Relaxed structures: Sc3In2N5

Films of Sc3In2N5 with (010) faces were cut to different thicknesses. Each has the bulk's composition, and bare surfaces. The in-plane lattice was held at the bulk's, and all atoms relaxed.

Sc3In2N5 (Immm), relaxed in PBE (VASP):
{"group": "Immm", "cell": {"a": 3.263, "b": 4.602, "c": 16.179}, "sites": [["In", "4i", 0, 0, 0.3018], ["N", "2b", 0, 0.5, 0.5], ["N", "4j", 0, 0.5, 0.0946], ["N", "4j", 0, 0.5, 0.3032], ["Sc", "2c", 0, 0, 0.5], ["Sc", "4i", 0, 0, 0.0988]]}

The (010) surface of Sc3In2N5 (Immm), 4.6 Å film, relaxed in PBE (VASP):
20
Lattice="16.1794 0 0 0 3.2627 0 0 0 15.301" pbc="T T F"
N 4.906 0 6.446
N 11.273 0 6.446
N 1.572 0 6.521
N 14.608 0 6.521
Sc 0 1.631 6.519
In 3.257 1.631 6.491
In 12.923 1.631 6.491
Sc 6.459 1.631 6.63
Sc 9.72 1.631 6.63
N 8.09 0 6.678
N 0 1.631 8.623
Sc 1.63 0 8.671
Sc 14.549 0 8.671
In 4.833 0 8.81
Sc 8.09 0 8.782
In 11.346 0 8.81
N 6.518 1.631 8.78
N 9.661 1.631 8.78
N 3.184 1.631 8.855
N 12.996 1.631 8.855

The (010) surface of Sc3In2N5 (Immm), 6.9 Å film, relaxed in PBE (VASP):
30
Lattice="16.1794 0 0 0 3.2627 0 0 0 17.602" pbc="T T F"
N 1.546 0 6.53
N 4.9 0 6.464
N 11.279 0 6.464
N 14.633 0 6.53
In 3.211 1.631 6.467
In 12.968 1.631 6.467
N 8.09 0 6.598
Sc 0 1.631 6.594
Sc 6.479 1.631 6.612
Sc 9.701 1.631 6.612
Sc 1.656 0 8.801
In 4.825 0 8.801
Sc 8.09 0 8.801
In 11.354 0 8.801
Sc 14.523 0 8.801
N 0 1.631 8.801
N 3.176 1.631 8.801
N 6.545 1.631 8.801
N 9.634 1.631 8.801
N 13.003 1.631 8.801
N 8.09 0 11.004
Sc 0 1.631 11.008
Sc 6.479 1.631 10.99
Sc 9.701 1.631 10.99
N 1.546 0 11.072
N 4.9 0 11.138
N 11.279 0 11.138
N 14.633 0 11.072
In 3.211 1.631 11.135
In 12.968 1.631 11.135

The (010) surface of Sc3In2N5 (Immm), 9.2 Å film, relaxed in PBE (VASP):
40
Lattice="16.1794 0 0 0 3.2627 0 0 0 19.903" pbc="T T F"
N 1.552 0 6.544
N 4.891 0 6.456
N 11.288 0 6.456
N 14.627 0 6.544
In 3.222 1.631 6.467
In 12.957 1.631 6.467
N 8.09 0 6.606
Sc 0 1.631 6.588
Sc 6.499 1.631 6.619
Sc 9.68 1.631 6.619
Sc 1.642 0 8.789
In 4.855 0 8.773
Sc 8.09 0 8.839
In 11.325 0 8.773
Sc 14.537 0 8.789
N 0 1.631 8.765
N 3.176 1.631 8.824
N 6.558 1.631 8.785
N 9.622 1.631 8.785
N 13.004 1.631 8.824
N 1.532 0 11.118
N 4.914 0 11.079
N 8.09 0 11.138
N 11.265 0 11.079
N 14.647 0 11.118
Sc 0 1.631 11.064
In 3.235 1.631 11.13
Sc 6.447 1.631 11.114
Sc 9.732 1.631 11.114
In 12.944 1.631 11.13
Sc 1.59 0 13.284
Sc 8.09 0 13.315
Sc 14.589 0 13.284
N 0 1.631 13.297
In 4.868 0 13.436
In 11.312 0 13.436
N 3.198 1.631 13.447
N 6.538 1.631 13.359
N 9.642 1.631 13.359
N 12.981 1.631 13.447
